Relaxed structures: Ca2PdAu

In Ca2PdAu, a fraction x of the Pd atoms was replaced by Cu. Every composition used one cell of 12 atoms with 3 of these sites, and the atoms and the lattice relaxed.

Ca2PdAu (Cmmm), relaxed in r2SCAN (our DFT code):
{"group": "Cmmm", "cell": {"a": 5.048, "b": 5.052, "c": 7.067}, "sites": [["Au", "2c", 0, 0.5, 0.5], ["Ca", "4k", 0, 0, 0.2428], ["Pd", "2b", 0, 0.5, 0]]}

Ca2PdAu (Cmmm), relaxed in PBEsol (our DFT code):
{"group": "Cmmm", "cell": {"a": 4.994, "b": 4.997, "c": 7.0}, "sites": [["Au", "2c", 0, 0.5, 0.5], ["Ca", "4k", 0, 0, 0.2425], ["Pd", "2b", 0, 0.5, 0]]}

Ca2PdAu (Cmmm), relaxed in vdW-DF3-opt1 (Quantum ESPRESSO):
{"group": "Cmmm", "cell": {"a": 4.988, "b": 4.991, "c": 7.011}, "sites": [["Au", "2c", 0, 0.5, 0.5], ["Ca", "4k", 0, 0, 0.2421], ["Pd", "2b", 0, 0.5, 0]]}

Ca2PdAu (Cmmm), relaxed in HSEsol (our DFT code):
{"group": "Cmmm", "cell": {"a": 5.027, "b": 5.029, "c": 7.054}, "sites": [["Au", "2c", 0, 0.5, 0.5], ["Ca", "4k", 0, 0, 0.2421], ["Pd", "2b", 0, 0.5, 0]]}

Ca2PdAu (started in Cmmm), relaxed in HSE06 (our DFT code):
{"group": "P4/mmm", "cell": {"a": 3.6, "c": 7.185}, "sites": [["Au", "1d", 0.5, 0.5, 0.5], ["Ca", "2g", 0, 0, 0.2417], ["Pd", "1c", 0.5, 0.5, 0]]}

Ca2PdAu (started in Cmmm), relaxed in LDA (SIESTA):
{"group": "P4/mmm", "cell": {"a": 3.47, "c": 6.963}, "sites": [["Au", "1d", 0.5, 0.5, 0.5], ["Ca", "2g", 0, 0, 0.2399], ["Pd", "1c", 0.5, 0.5, 0]]}

Ca6CuPd2Au3 (Cmmm), relaxed in PBEsol (our DFT code):
{"group": "Cmmm", "cell": {"a": 4.984, "b": 14.982, "c": 7.039}, "sites": [["Au", "2c", 0, 0.5, 0.5], ["Au", "4j", 0, 0.1663, 0.5], ["Ca", "4k", 0, 0, 0.2464], ["Ca", "8n", 0, 0.3325, 0.2452], ["Cu", "2b", 0, 0.5, 0], ["Pd", "4i", 0, 0.1659, 0]]}

Ca6CuPd2Au3 (Cmmm), relaxed in vdW-DF3-opt1 (Quantum ESPRESSO):
{"group": "Cmmm", "cell": {"a": 4.979, "b": 14.967, "c": 7.035}, "sites": [["Au", "2c", 0, 0.5, 0.5], ["Au", "4j", 0, 0.1665, 0.5], ["Ca", "4k", 0, 0, 0.2458], ["Ca", "8n", 0, 0.3326, 0.2447], ["Cu", "2b", 0, 0.5, 0], ["Pd", "4i", 0, 0.1658, 0]]}

Ca6CuPd2Au3 (Cmmm), relaxed in HSEsol (our DFT code):
{"group": "Cmmm", "cell": {"a": 5.03, "b": 15.116, "c": 7.091}, "sites": [["Au", "2c", 0, 0.5, 0.5], ["Au", "4j", 0, 0.1664, 0.5], ["Ca", "4k", 0, 0, 0.2475], ["Ca", "8n", 0, 0.332, 0.2456], ["Cu", "2b", 0, 0.5, 0], ["Pd", "4i", 0, 0.1655, 0]]}

Ca6CuPd2Au3 (Cmmm), relaxed in HSE06 (our DFT code):
{"group": "Cmmm", "cell": {"a": 5.105, "b": 15.344, "c": 7.195}, "sites": [["Au", "2c", 0, 0.5, 0.5], ["Au", "4j", 0, 0.1665, 0.5], ["Ca", "4k", 0, 0, 0.2476], ["Ca", "8n", 0, 0.3318, 0.2454], ["Cu", "2b", 0, 0.5, 0], ["Pd", "4i", 0, 0.1649, 0]]}

Ca6CuPd2Au3 (Cmmm), relaxed in LDA (SIESTA):
{"group": "Cmmm", "cell": {"a": 4.912, "b": 14.743, "c": 6.968}, "sites": [["Au", "2c", 0, 0.5, 0.5], ["Au", "4j", 0, 0.1662, 0.5], ["Ca", "4k", 0, 0, 0.2443], ["Ca", "8n", 0, 0.332, 0.2424], ["Cu", "2b", 0, 0.5, 0], ["Pd", "4i", 0, 0.1647, 0]]}

Ca6Cu2PdAu3 (Cmmm), relaxed in PBEsol (our DFT code):
{"group": "Cmmm", "cell": {"a": 5.001, "b": 14.989, "c": 7.034}, "sites": [["Au", "2d", 0, 0, 0.5], ["Au", "4j", 0, 0.3332, 0.5], ["Ca", "4l", 0, 0.5, 0.246], ["Ca", "8n", 0, 0.1657, 0.2471], ["Cu", "4i", 0, 0.3327, 0], ["Pd", "2a", 0, 0, 0]]}

Ca6Cu2PdAu3 (Cmmm), relaxed in HSEsol (our DFT code):
{"group": "Cmmm", "cell": {"a": 5.054, "b": 15.124, "c": 7.119}, "sites": [["Au", "2d", 0, 0, 0.5], ["Au", "4j", 0, 0.333, 0.5], ["Ca", "4l", 0, 0.5, 0.2479], ["Ca", "8n", 0, 0.1651, 0.2496], ["Cu", "4i", 0, 0.3326, 0], ["Pd", "2a", 0, 0, 0]]}

Ca2CuAu (Cmmm), relaxed in r2SCAN (our DFT code):
{"group": "Cmmm", "cell": {"a": 5.065, "b": 5.066, "c": 7.101}, "sites": [["Au", "2c", 0, 0.5, 0.5], ["Ca", "4k", 0, 0, 0.2479], ["Cu", "2b", 0, 0.5, 0]]}

Ca2CuAu (Cmmm), relaxed in PBEsol (our DFT code):
{"group": "Cmmm", "cell": {"a": 5.015, "b": 5.016, "c": 7.016}, "sites": [["Au", "2c", 0, 0.5, 0.5], ["Ca", "4k", 0, 0, 0.2478], ["Cu", "2b", 0, 0.5, 0]]}

Ca2CuAu (Cmmm), relaxed in vdW-DF3-opt1 (Quantum ESPRESSO):
{"group": "Cmmm", "cell": {"a": 5.004, "b": 5.007, "c": 6.998}, "sites": [["Au", "2c", 0, 0.5, 0.5], ["Ca", "4k", 0, 0, 0.2467], ["Cu", "2b", 0, 0.5, 0]]}

Ca2CuAu (Cmmm), relaxed in HSEsol (our DFT code):
{"group": "Cmmm", "cell": {"a": 5.067, "b": 5.074, "c": 7.107}, "sites": [["Au", "2c", 0, 0.5, 0.5], ["Ca", "4k", 0, 0, 0.2508], ["Cu", "2b", 0, 0.5, 0]]}

Ca2CuAu (Cmmm), relaxed in LDA (SIESTA):
{"group": "Cmmm", "cell": {"a": 4.941, "b": 4.945, "c": 6.927}, "sites": [["Au", "2c", 0, 0.5, 0.5], ["Ca", "4k", 0, 0, 0.2459], ["Cu", "2b", 0, 0.5, 0]]}
